Cubic VFeNiGe from first principles

VFeNiGe was modelled from VFeCoGe (F-43m) by replacing Co by Ni.

We optimised the atoms and lattice with plane-wave PBE in Quantum ESPRESSO, keeping the symmetry. We then ran optB86b-vdW (VASP) and all-electron LDA (FLEUR) on the result. For comparison we relaxed it with the machine-learned potential SevenNet-l3i5.

Computing times, on virtual CPUs of a shared server
Method | k-points | One run
PBE (Quantum ESPRESSO) | 11×11×11 | 96 s on 4 CPUs
optB86b-vdW (VASP) | 11×11×11 | not given
LDA (FLEUR) | 11×11×11 | not given
SevenNet-l3i5 | n/a | under 1 s on 1 CPU
One run is the wall time to compute the 4-atom cell from scratch, at fixed geometry with those k-points, plus any analysis of its bands, orbitals and charges, which differs between methods.

A machine-learned potential finds that this structure, once disturbed, distorts and gains at least 48 meV per atom. The density of states is a broadened average over interpolated bands, and can be 20% or more from the value at the Fermi level itself. The Fermi velocity is from interpolated bands, which at times puts it 10 to 20% too low. The spins were started parallel, and another order may lie lower.

Property | Method and value
Formation energy (eV/atom) | SevenNet-l3i5 gives −0.193
Spin moment per atom (μB) | optB86b-vdW gives 0.29, LDA gives 0.20
Volume per atom (Å³) | SevenNet-l3i5 gives 11.91
Bulk modulus (GPa) | SevenNet-l3i5 gives 222
Density of states at E_F (states/eV per atom) | optB86b-vdW gives 1.13, LDA gives 1.39
Mean Fermi velocity (10⁵ m/s) | optB86b-vdW gives 1.8, LDA gives 1.4

At 0 K, SevenNet-l3i5 finds it unstable, with imaginary vibration in a supercell of 32 atoms (down to 56i cm⁻¹).

Cubic, F-43m (No. 216), with a = 5.795 Å
V 4b (0, 0, 1/2)
Fe 4d (1/4, 1/4, 3/4)
Ni 4c (1/4, 1/4, 1/4)
Ge 4a (0, 0, 0)